Relaxed structures: CdF2

Films of CdF2 with (110) faces were cut to different thicknesses. Each has the bulk's composition, and bare surfaces. The in-plane lattice was held at the bulk's, and all atoms relaxed.

The (110) surface of CdF2 (Fm-3m), 3.9 Å film, relaxed in PBE (Quantum ESPRESSO):
6
Lattice="5.4887 0 0 0 3.8811 0 0 0 14.9373" pbc="T T F"
F 1.47 0 6.428
F 4.018 0 6.428
Cd 2.744 1.941 6.8
Cd 0 0 8.137
F 1.274 1.941 8.51
F 4.215 1.941 8.51

The (110) surface of CdF2 (Fm-3m), 5.8 Å film, relaxed in PBE (Quantum ESPRESSO):
9
Lattice="5.4887 0 0 0 3.8811 0 0 0 16.8745" pbc="T T F"
F 1.449 0 6.476
F 4.04 0 6.476
Cd 2.744 1.941 6.614
Cd 0 0 8.437
F 1.335 1.941 8.437
F 4.153 1.941 8.437
Cd 2.744 1.941 10.261
F 1.449 0 10.398
F 4.04 0 10.398

The (110) surface of CdF2 (Fm-3m), 7.7 Å film, relaxed in PBE (Quantum ESPRESSO):
12
Lattice="5.4887 0 0 0 3.8811 0 0 0 18.8118" pbc="T T F"
F 1.451 0 6.453
F 4.038 0 6.453
Cd 2.744 1.941 6.677
Cd 0 0 8.297
F 1.348 1.941 8.478
F 4.14 1.941 8.478
F 1.396 0 10.334
F 4.093 0 10.334
Cd 2.744 1.941 10.514
Cd 0 0 12.134
F 1.294 1.941 12.359
F 4.195 1.941 12.359

The (110) surface of CdF2 (Fm-3m), 9.7 Å film, relaxed in PBE (Quantum ESPRESSO):
15
Lattice="5.4887 0 0 0 3.8811 0 0 0 20.7491" pbc="T T F"
F 1.448 0 6.462
F 4.04 0 6.462
Cd 2.744 1.941 6.643
Cd 0 0 8.356
F 1.349 1.941 8.456
F 4.139 1.941 8.456
F 1.37 0 10.375
F 4.118 0 10.375
Cd 2.744 1.941 10.375
F 1.349 1.941 12.293
F 4.139 1.941 12.293
Cd 0 0 12.393
Cd 2.744 1.941 14.106
F 1.448 0 14.287
F 4.04 0 14.287
